Crystal record: Mn3Fe4 (R-3m)

The starting structure is that of Fe (Im-3m), with 3/7 of the Fe replaced by Mn in one ordered arrangement.

How was it computed?
VASP relaxed the cell in PBEsol, with PBE PAW potentials (Mn_pv, Fe), a 500 eV cutoff, Gaussian smearing of 0.1 eV. A copy was also relaxed with the machine-learned potential PET-OMat-S.

Computing times, on virtual CPUs of a shared Intel Xeon server
Method | k-points | One run
PBEsol (VASP) | 11×11×11 | 2.5 min on 8 CPUs
PET-OMat-S | n/a | under 1 s on 1 CPU
One run is the wall time to compute the 7-atom cell from scratch, at fixed geometry with those k-points, plus any analysis of its bands, orbitals and charges, which differs between methods.

The formation energy's elemental references include antiferromagnetic fcc Mn. The density of states is a broadened average over interpolated bands, and can be 20% or more from the value at the Fermi level itself. The spins were started parallel, and another order may lie lower. The k-mesh alone can make changes of about 3% in the density of states, so its trend here is hardly resolved.

What does the calculation predict?
Property | PBEsol | PET-OMat-S
Formation energy (eV/atom) | 0.071 | 0.072
Bulk modulus (GPa) | n/a | 200
Density of states within 0.4 eV of E_F (states/eV per atom) | 1.25 | n/a

What is known of its stability?
At 0 K, PET-OMat-S finds no imaginary vibration in a supercell of 56 atoms. In PBEsol it is unstable against its elements.

Where are the atoms?
The crystal is trigonal (R-3m). Its primitive cell in extended XYZ format, in Å:
7
Lattice="3.9282 0 0 -1.9641 -3.4019 0 0 2.2679 -5.5932" pbc="T T T"
Mn 0 -2.268 -1.615
Mn 0 0 0
Mn 1.964 1.134 -3.978
Fe 0 0 -2.396
Fe 1.964 -1.134 -0.796
Fe 0 0 -4.797
Fe 1.964 -1.134 -3.197